Relaxed structures: LaPt4CuGa2

In LaPt4CuGa2, every Cu atom was replaced by Ni, Zn or Au. Each began in the structure of LaPt4CuGa2, and the atoms and the lattice relaxed within its symmetry.

LaPt4CuGa2 (R-3m), relaxed in PBEsol (VASP):
{"group": "R-3m", "cell": {"a": 4.238, "c": 26.313}, "sites": [["Cu", "3b", 0, 0, 0.5], ["Ga", "6c", 0, 0, 0.2367], ["La", "3a", 0, 0, 0], ["Pt", "6c", 0, 0, 0.1338], ["Pt", "6c", 0, 0, 0.4046]]}

LaPt4CuGa2 (R-3m), relaxed in vdW-DF2 (VASP):
{"group": "R-3m", "cell": {"a": 4.423, "c": 27.751}, "sites": [["Cu", "3b", 0, 0, 0.5], ["Ga", "6c", 0, 0, 0.2373], ["La", "3a", 0, 0, 0], ["Pt", "6c", 0, 0, 0.1347], ["Pt", "6c", 0, 0, 0.4029]]}

LaPt4NiGa2 (R-3m), relaxed in PBEsol (VASP):
{"group": "R-3m", "cell": {"a": 4.236, "c": 26.077}, "sites": [["Ga", "6c", 0, 0, 0.2361], ["La", "3a", 0, 0, 0], ["Ni", "3b", 0, 0, 0.5], ["Pt", "6c", 0, 0, 0.1341], ["Pt", "6c", 0, 0, 0.4043]]}

LaPt4NiGa2 (R-3m), relaxed in vdW-DF2 (VASP):
{"group": "R-3m", "cell": {"a": 4.409, "c": 27.698}, "sites": [["Ga", "6c", 0, 0, 0.2367], ["La", "3a", 0, 0, 0], ["Ni", "3b", 0, 0, 0.5], ["Pt", "6c", 0, 0, 0.1361], ["Pt", "6c", 0, 0, 0.4029]]}

LaPt4ZnGa2 (R-3m), relaxed in PBEsol (VASP):
{"group": "R-3m", "cell": {"a": 4.264, "c": 26.437}, "sites": [["Ga", "6c", 0, 0, 0.2403], ["La", "3a", 0, 0, 0], ["Pt", "6c", 0, 0, 0.1349], ["Pt", "6c", 0, 0, 0.4047], ["Zn", "3b", 0, 0, 0.5]]}

LaPt4ZnGa2 (R-3m), relaxed in vdW-DF2 (VASP):
{"group": "R-3m", "cell": {"a": 4.448, "c": 27.971}, "sites": [["Ga", "6c", 0, 0, 0.2423], ["La", "3a", 0, 0, 0], ["Pt", "6c", 0, 0, 0.1366], ["Pt", "6c", 0, 0, 0.4027], ["Zn", "3b", 0, 0, 0.5]]}

LaPt4AuGa2 (R-3m), relaxed in PBEsol (VASP):
{"group": "R-3m", "cell": {"a": 4.253, "c": 27.665}, "sites": [["Au", "3b", 0, 0, 0.5], ["Ga", "6c", 0, 0, 0.2415], ["La", "3a", 0, 0, 0], ["Pt", "6c", 0, 0, 0.1215], ["Pt", "6c", 0, 0, 0.4006]]}

LaPt4AuGa2 (R-3m), relaxed in vdW-DF2 (VASP):
{"group": "R-3m", "cell": {"a": 4.338, "c": 31.277}, "sites": [["Au", "3b", 0, 0, 0.5], ["Ga", "6c", 0, 0, 0.2442], ["La", "3a", 0, 0, 0], ["Pt", "6c", 0, 0, 0.1176], ["Pt", "6c", 0, 0, 0.3953]]}

LaPt4AuGa2 (R-3m), held on the lattice of LaPt4CuGa2, relaxed in r2SCAN (VASP):
{"group": "R-3m", "cell": {"a": 4.254, "c": 26.714}, "sites": [["Au", "3b", 0, 0, 0.5], ["Ga", "6c", 0, 0, 0.2418], ["La", "3a", 0, 0, 0], ["Pt", "6c", 0, 0, 0.122], ["Pt", "6c", 0, 0, 0.3993]]}

LaPt4AuGa2 (R-3m), held on the lattice of LaPt4CuGa2, relaxed in PBEsol (VASP):
{"group": "R-3m", "cell": {"a": 4.238, "c": 26.313}, "sites": [["Au", "3b", 0, 0, 0.5], ["Ga", "6c", 0, 0, 0.2414], ["La", "3a", 0, 0, 0], ["Pt", "6c", 0, 0, 0.1224], ["Pt", "6c", 0, 0, 0.3987]]}

LaPt4AuGa2 (R-3m), held on the lattice of LaPt4CuGa2, relaxed in vdW-DF2 (VASP):
{"group": "R-3m", "cell": {"a": 4.424, "c": 27.742}, "sites": [["Au", "3b", 0, 0, 0.5], ["Ga", "6c", 0, 0, 0.2441], ["La", "3a", 0, 0, 0], ["Pt", "6c", 0, 0, 0.1195], ["Pt", "6c", 0, 0, 0.3973]]}
